Relaxed structures: ZrPtSSe3

Sheets with different numbers of (100) layers were taken from layered ZrPtSSe3, stacked as in the bulk. Indices refer to the conventional cell of the ordered crystal (Cm). Each sheet stands free in vacuum, and its atoms and in-plane lattice relaxed.

ZrPtSSe3 (Cm), relaxed in rVV10 (our DFT code):
{"group": "Cm", "cell": {"a": 13.538, "b": 3.746, "c": 6.22, "beta": 115.74}, "sites": [["Pt", "2a", 0.4948, 0.5, 0.0208], ["S", "2a", 0.3701, 0, 0.0261], ["Se", "2a", 0.1097, 0.5, 0.9634], ["Se", "2a", 0.1444, 0, 0.4732], ["Se", "2a", 0.3803, 0.5, 0.5633], ["Zr", "2a", 0.0008, 0.5, 0.4531]]}

ZrPtSSe3 (Cm), relaxed in r2SCAN+D3(BJ) (our DFT code):
{"group": "Cm", "cell": {"a": 13.505, "b": 3.687, "c": 6.124, "beta": 114.82}, "sites": [["Pt", "2a", 0.4952, 0.5, 0.0201], ["S", "2a", 0.3741, 0, 0.0287], ["Se", "2a", 0.1072, 0.5, 0.9613], ["Se", "2a", 0.1404, 0, 0.4636], ["Se", "2a", 0.3825, 0.5, 0.5708], ["Zr", "2a", 0.0005, 0.5, 0.4555]]}

A sheet of ZrPtSSe3 (Cm), 1 layer, relaxed in HSE06+D3 (VASP):
6
Lattice="6.0982 0 0 0 3.6794 0 0 0 16.3448" pbc="T T F"
Se 1.939 0 6.629
S 5.227 1.84 6.57
Pt 5.955 0 8.031
Zr 3.316 1.84 8.086
Se 0.839 1.84 9.385
Se 4.067 0 9.806

A sheet of ZrPtSSe3 (Cm), 1 layer, relaxed in rVV10 (our DFT code):
6
Lattice="6.1887 0 0 0 3.746 0 0 0 16.3448" pbc="T T F"
S 5.288 1.873 6.516
Se 1.99 0 6.603
Pt 6.031 0 8.031
Zr 3.387 1.873 8.086
Se 0.871 1.873 9.417
Se 4.095 0 9.854

A sheet of ZrPtSSe3 (Cm), 1 layer, relaxed in r2SCAN+D3(BJ) (our DFT code):
6
Lattice="6.1179 0 0 0 3.6936 0 0 0 16.3448" pbc="T T F"
Se 1.951 0 6.626
S 5.241 1.847 6.555
Pt 5.971 0 8.034
Zr 3.331 1.847 8.084
Se 0.848 1.847 9.394
Se 4.071 0 9.814

A sheet of ZrPtSSe3 (Cm), 2 layers, relaxed in HSE06+D3 (VASP):
12
Lattice="6.1012 0 0 0 3.6765 0 0 0 22.4392" pbc="T T F"
Se 1.978 0 6.532
S 5.277 1.838 6.483
Pt 6.002 0 7.945
Zr 3.355 1.838 7.985
Se 0.881 1.838 9.305
Se 4.109 0 9.7
S 1.965 0 12.747
Se 4.794 1.838 12.832
Pt 2.701 1.838 14.209
Zr 0.07 0 14.282
Se 3.687 0 15.56
Se 0.82 1.838 16.002

A sheet of ZrPtSSe3 (Cm), 2 layers, relaxed in rVV10 (our DFT code):
12
Lattice="6.2067 0 0 0 3.7459 0 0 0 22.4392" pbc="T T F"
S 5.331 1.873 6.532
Se 2 0 6.594
Pt 6.065 0 8.049
Zr 3.397 1.873 8.062
Se 0.884 1.873 9.453
Se 4.114 0 9.824
S 1.991 0 12.587
Se 4.94 1.873 12.722
Pt 2.764 1.873 14.104
Zr 0.128 0 14.204
Se 3.802 0 15.484
Se 0.839 1.873 15.966

A sheet of ZrPtSSe3 (Cm), 2 layers, relaxed in r2SCAN+D3(BJ) (our DFT code):
12
Lattice="6.1233 0 0 0 3.6904 0 0 0 22.4392" pbc="T T F"
S 5.279 1.845 6.545
Se 1.972 0 6.599
Pt 6.002 0 8.024
Zr 3.349 1.845 8.05
Se 0.87 1.845 9.399
Se 4.095 0 9.772
S 1.982 0 12.653
Se 4.84 1.845 12.762
Pt 2.725 1.845 14.135
Zr 0.096 0 14.212
Se 3.726 0 15.491
Se 0.834 1.845 15.94
